Relaxed structures: CdAs2

In CdAs2, one As atom in 16 was replaced by Al or Zn. All runs used one cell of 24 atoms, in which the atoms and the lattice relaxed.

CdAs2 (I4122), relaxed in r2SCAN+D3(BJ) (our DFT code):
{"group": "I4_122", "cell": {"a": 7.966, "c": 4.689}, "sites": [["As", "8f", 0.0603, 0.25, 0.625], ["Cd", "4a", 0, 0, 0]]}

Al substituting for As in CdAs2 (I4122), 1 in 16, relaxed in r2SCAN (our DFT code):
24
Lattice="0 7.8602 4.7034 8.2561 -0.0124 4.7237 8.2561 0.0124 -4.7237" pbc="T T T"
As 10.268 0.306 -2.893
As 8.819 1.946 -1.785
Cd 4.211 0.023 -1.204
Cd 12.402 0.039 -1.225
As 10.332 3.485 -0.616
As 6.205 4.364 -0.611
Cd 8.261 0.011 0.031
Cd 8.286 7.85 -0.003
Al 3.293 1.967 0.585
As 11.821 1.967 0.585
Cd 8.261 3.922 1.14
As 6.209 7.408 1.732
As 10.332 0.448 1.787
Cd 4.211 3.911 2.375
Cd 12.402 3.894 2.396
As 7.701 5.897 2.937
As 8.819 1.987 2.956
As 10.268 3.628 4.064
As 6.209 4.386 4.143
As 4.698 5.884 5.33
As 12.954 5.898 5.268
Cd 8.286 3.943 5.877
As 6.205 7.43 6.485
As 7.693 5.884 7.661

Al substituting for As in CdAs2 (I4122), 1 in 16, relaxed in PBEsol (our DFT code):
24
Lattice="0 7.674 4.6825 8.2095 -0.0032 4.6879 8.2095 0.0032 -4.6879" pbc="T T T"
As 10.201 0.203 -2.853
As 8.773 1.888 -1.764
Cd 4.182 0.025 -1.19
Cd 12.365 0.082 -1.245
As 10.277 3.454 -0.611
As 6.165 4.211 -0.576
Cd 8.23 7.67 0.019
Al 3.224 1.919 0.585
As 11.759 1.919 0.585
Cd 8.233 3.844 1.118
As 6.176 7.29 1.736
As 10.277 0.384 1.78
Cd 4.182 3.813 2.36
Cd 12.365 3.756 2.415
As 8.773 1.95 2.934
As 7.671 5.756 2.926
As 10.201 3.635 4.022
As 6.176 4.222 4.115
Cd 8.233 7.668 4.734
As 12.864 5.781 5.237
As 4.655 5.727 5.302
Cd 8.23 3.842 5.833
As 6.165 7.301 6.428
As 7.654 5.753 7.614

Al substituting for As in CdAs2 (I4122), 1 in 16, relaxed in r2SCAN+D3(BJ) (our DFT code):
24
Lattice="0 7.6859 4.6919 8.2396 -0.0092 4.7074 8.2396 0.0092 -4.7074" pbc="T T T"
As 10.248 0.245 -2.88
As 8.813 1.898 -1.778
Cd 4.2 0.028 -1.202
Cd 12.391 0.059 -1.24
As 10.311 3.449 -0.615
As 6.193 4.225 -0.598
Cd 8.254 0.001 0.043
Cd 8.266 7.68 0.012
Al 3.266 1.923 0.585
As 11.785 1.923 0.585
Cd 8.254 3.844 1.126
As 6.193 7.286 1.729
As 10.311 0.396 1.784
Cd 4.2 3.817 2.371
Cd 12.391 3.786 2.409
As 8.813 1.947 2.947
As 7.671 5.766 2.931
As 10.248 3.6 4.049
As 6.193 4.245 4.132
As 12.931 5.773 5.25
As 4.692 5.749 5.319
Cd 8.266 3.851 5.849
As 6.193 7.306 6.46
As 7.668 5.756 7.638

Al substituting for As in CdAs2 (I4122), 1 in 16, relaxed in HSE06 (our DFT code) (doubtful: the run may have ended in a false, metastable or unconverged electronic or spin state):
24
Lattice="0 7.9067 4.698 8.2545 -0.0104 4.7149 8.2545 0.0104 -4.7149" pbc="T T T"
As 10.261 0.315 -2.895
As 8.822 1.949 -1.787
Cd 12.383 0.025 -1.218
As 10.339 3.477 -0.62
As 6.207 4.391 -0.621
Cd 8.249 0.021 0.028
Cd 8.282 7.895 -0.009
Al 3.3 1.978 0.585
As 11.832 1.978 0.585
Cd 8.249 3.935 1.142
As 6.214 7.425 1.725
As 10.339 0.479 1.79
Cd 12.383 3.931 2.389
Cd 4.196 3.991 2.394
As 7.707 5.931 2.934
As 8.822 2.007 2.957
Cd 4.196 7.871 3.474
As 10.261 3.641 4.065
As 6.214 4.437 4.143
As 4.708 5.934 5.327
As 12.962 5.918 5.256
Cd 8.282 3.967 5.878
As 6.207 7.472 6.489
As 7.69 5.921 7.649

Al substituting for As in CdAs2 (I4122), 1 in 16, relaxed in LDA (CP2K):
24
Lattice="0 7.609 4.6609 8.1298 -0.0051 4.6695 8.1298 0.0051 -4.6695" pbc="T T T"
As 10.112 0.194 -2.849
As 8.685 1.873 -1.762
Cd 4.128 0.024 -1.174
Cd 12.252 0.083 -1.239
As 10.177 3.436 -0.606
As 6.108 4.172 -0.573
Cd 8.141 7.613 0.017
Al 3.187 1.903 0.582
As 11.653 1.903 0.582
Cd 8.157 3.812 1.117
As 6.113 7.242 1.734
As 10.177 0.369 1.77
Cd 4.128 3.782 2.338
Cd 12.252 3.723 2.402
As 8.685 1.933 2.926
As 7.603 5.707 2.912
As 10.112 3.611 4.012
As 6.113 4.173 4.09
Cd 8.157 7.603 4.707
As 12.73 5.736 5.215
As 4.6 5.674 5.278
Cd 8.141 3.802 5.807
As 6.108 7.242 6.397
As 7.594 5.702 7.582

Zn substituting for As in CdAs2 (I4122), 1 in 16, relaxed in r2SCAN (our DFT code):
24
Lattice="0 7.9241 4.7108 8.1825 -0.0229 4.7511 8.1825 0.0229 -4.7511" pbc="T T T"
As 10.255 0.225 -2.88
As 8.771 1.932 -1.841
Cd 12.382 0.075 -1.22
As 10.241 3.458 -0.614
As 6.186 4.435 -0.611
Cd 8.211 0 0.002
Cd 8.221 7.928 -0.004
Zn 2.919 1.984 0.584
As 11.77 1.984 0.584
Cd 8.211 3.968 1.165
As 10.241 0.509 1.782
As 6.161 7.489 1.763
Cd 12.382 3.893 2.388
Cd 3.99 4.186 2.393
As 7.645 5.946 2.939
As 8.771 2.035 3.009
Cd 3.99 7.706 3.485
As 10.255 3.743 4.048
As 6.161 4.403 4.116
As 12.859 5.97 5.266
As 4.676 5.899 5.364
Cd 8.221 3.964 5.882
As 6.186 7.457 6.49
As 7.675 5.923 7.69

Zn substituting for As in CdAs2 (I4122), 1 in 16, relaxed in PBEsol (our DFT code):
24
Lattice="0 7.7851 4.6578 8.0776 -0.0301 4.7104 8.0776 0.0301 -4.7104" pbc="T T T"
Cd 8.086 0.041 -4.671
As 10.128 0.153 -2.87
As 8.647 1.884 -1.838
Cd 12.247 0.103 -1.238
As 10.115 3.427 -0.614
As 6.123 4.349 -0.602
Zn 2.855 1.95 0.576
As 11.655 1.95 0.576
Cd 8.118 3.901 1.143
As 10.115 0.473 1.765
As 6.076 7.417 1.763
Cd 3.906 4.135 2.331
Cd 12.247 3.797 2.39
As 7.571 5.843 2.905
As 8.647 2.016 2.99
Cd 3.906 7.55 3.478
As 10.128 3.747 4.021
As 6.076 4.268 4.046
Cd 8.118 7.784 4.666
As 12.675 5.893 5.199
As 4.598 5.762 5.32
Cd 8.086 3.859 5.822
As 6.123 7.336 6.411
As 7.622 5.812 7.615

Zn substituting for As in CdAs2 (I4122), 1 in 16, relaxed in r2SCAN+D3(BJ) (our DFT code):
24
Lattice="0 7.7337 4.6828 8.1721 -0.0241 4.7259 8.1721 0.0241 -4.7259" pbc="T T T"
As 10.243 0.172 -2.872
As 8.772 1.884 -1.836
Cd 12.372 0.093 -1.239
As 10.228 3.422 -0.613
As 6.181 4.291 -0.603
Cd 8.205 0 0.012
Cd 8.198 7.752 0.007
Zn 2.94 1.936 0.58
As 11.74 1.936 0.58
Cd 8.205 3.873 1.148
As 10.228 0.451 1.773
As 6.141 7.362 1.758
Cd 12.372 3.78 2.399
Cd 3.988 4.056 2.356
As 7.614 5.803 2.921
As 8.772 1.989 2.996
Cd 3.988 7.551 3.486
As 10.243 3.701 4.032
As 6.141 4.245 4.085
As 12.846 5.834 5.232
As 4.674 5.748 5.337
Cd 8.198 3.854 5.836
As 6.181 7.315 6.446
As 7.661 5.779 7.647

Zn substituting for As in CdAs2 (I4122), 1 in 16, relaxed in LDA (CP2K):
24
Lattice="0 7.7054 4.6251 8.0184 -0.0314 4.6801 8.0184 0.0314 -4.6801" pbc="T T T"
Cd 8.011 0.05 -4.638
As 10.058 0.143 -2.868
As 8.586 1.867 -1.834
Cd 12.154 0.106 -1.238
As 10.041 3.41 -0.61
As 6.078 4.298 -0.598
Cd 8.055 0.007 0.006
Zn 2.883 1.93 0.571
As 11.572 1.93 0.571
Cd 8.055 3.853 1.136
As 10.041 0.451 1.752
As 6.024 7.358 1.757
Cd 3.876 4.066 2.292
Cd 12.154 3.755 2.381
As 7.518 5.783 2.884
As 8.586 1.994 2.977
Cd 3.876 7.5 3.476
As 10.058 3.718 4.011
As 6.024 4.208 4.011
As 12.572 5.838 5.163
As 4.554 5.697 5.284
Cd 8.011 3.811 5.78
As 6.078 7.268 6.365
As 7.576 5.752 7.564
